Crystal record: B2Al2P3As (Amm2)

This crystal was derived from Ga2Al2P3As (Amm2; itself made from GaAlP2 by substitution) by replacing Ga by B.

The DFT code relaxed the cell in PBE, with the DFT code's soft PAW datasets, plane waves to 420 eV, Gaussian smearing of 0.1 eV. A copy was also relaxed with the machine-learned potential PET-OMat-S.

Computing times, on virtual CPUs of a shared Intel Xeon (Granite Rapids) server
Method | k-points | One run
PBE | 10×6×6 | 2.2 min on 1 CPU
PET-OMat-S | n/a | under 1 s on 1 CPU
One run is the wall time to compute the 8-atom cell from scratch, at fixed geometry with those k-points, plus any analysis of its bands, orbitals and charges, which differs between methods.

The formation energy's elemental references include orthorhombic P.

data_B2Al2P3As
_symmetry_space_group_name_H-M 'Amm2'
_symmetry_Int_Tables_number 38
_cell_length_a 3.531
_cell_length_b 7.111
_cell_length_c 10.589
_cell_angle_alpha 90
_cell_angle_beta 90
_cell_angle_gamma 90
loop_
_atom_site_label
_atom_site_fract_x
_atom_site_fract_y
_atom_site_fract_z
Al1 0.5 0 0.4938
Al2 0.5 0 0.0007
P1 0.5 0.2503 0.3545
P2 0 0 0.1472
B1 0 0.243 0.2524
As1 0 0 0.6445

B has 1 As at 2.16 and 3 P at 2.06 to 2.07 Å.

Property | PBE | PET-OMat-S
Band gap (eV) | 0.38 | n/a
Formation energy (eV/atom) | −0.205 | −0.201
Volume per atom (Å³) | 16.61 | 16.64
Bulk modulus (GPa) | n/a | 106
Harmonic-mean hole mass (m_e) | 0.29 | n/a

In PBE the gap is nearly direct; the valence edge is mainly As p.

At 0 K, PET-OMat-S finds no imaginary vibration in a supercell of 64 atoms.